Computed properties of Sc2TiCd (P4/mmm)

This crystal was modelled from Sc2TiAg (P4/mmm) by replacing Ag by Cd.

How was it computed?
The geometry is from r2SCAN (VASP, 500 eV cutoff) under symmetry constraints. Single-point runs followed with the hybrid HSE06 (VASP). Values from PBEsol (VASP) follow a separate relaxation.

Computing times, on virtual CPUs of a shared Intel Xeon server
Method | k-points | One run
r2SCAN (VASP) | 11×11×4 | not given
r2SCAN (GPAW) | 11×11×4 | 11 min on 2 CPUs
PBEsol (VASP) | 11×11×4 | not given
OFR2 (VASP) | 11×11×4 | not given
HSE06 (VASP) | 10×10×4 | not given
RPA@r2SCAN (VASP) | n/a | not given
PBEsol+DMFT (w2dynamics) | 16×16×6 | not given
One run is the wall time to compute the 4-atom cell from scratch, at fixed geometry with those k-points, plus any analysis of its bands, orbitals and charges, which differs between methods. HSE06 (VASP) takes its exact exchange from every second k-point along each axis. The RPA's time for a cell covers about twenty starts of its program, on the primitive cell and several k-meshes, which count as one run. DMFT's k-points and times are for primitive cells, which can have fewer atoms, and one run covers its bands and all the iterations of its loop.

A machine-learned potential finds that this structure, once disturbed, distorts and gains at least 29 meV per atom. The Fermi velocity is from interpolated bands, which at times puts it 10 to 20% too low. HSE06 tends to make a metal's bands too wide and its moments too large, so a GGA is often nearer to measurement. The density of states is a broadened average over interpolated bands, and can be 20% or more from the value at the Fermi level itself.

Where are the atoms?
The crystal is tetragonal (P4/mmm). Its primitive cell in extended XYZ format, in Å:
4
Lattice="3.2182 0 0 0 3.2182 0 0 0 8.2388" pbc="T T T"
Sc 0 0 2.009
Sc 0 0 6.23
Ti 1.609 1.609 0
Cd 1.609 1.609 4.119

What does the calculation predict?
Property | r2SCAN | HSE06 | PBEsol
Formation energy (eV/atom) | −0.125 | n/a | −0.123
Volume per atom (Å³) | 21.33 | n/a | 20.46
Density of states at E_F (states/eV per atom) | 0.80 | 0.39 | 0.96
Highest phonon at Γ (cm⁻¹) | n/a | n/a | 244
Mean Fermi velocity (10⁵ m/s) | 2.4 | 4.5 | 2.0

It has no band gap in r2SCAN, and the states at the Fermi level are mainly Sc d and Ti d. It has none in HSE06 either. Dynamical mean-field theory (PBEsol+DMFT in w2dynamics; U = 3.7 eV and J = 0.57 eV on Ti d) describes the paramagnet at 600 K. Such results depend on U and J. The paramagnet is a Fermi liquid. It has a mass enhancement of 1.1 and no large unscreened d moment.

What is known of its stability?
At 0 K, PBEsol finds no imaginary vibration at the zone centre, though the machine-learned potential PET-MAD-S 1.6 finds it unstable, with imaginary vibration in a supercell of 64 atoms (down to 44i cm⁻¹). The RPA's numerical error is about 5 meV per atom in a crystal with a clear gap and 15 in one without, or at times three times that, so it doesn't resolve smaller differences. In RPA@r2SCAN (VASP), at the r2SCAN geometry, this crystal's formation energy from the elements is −0.125 eV/atom.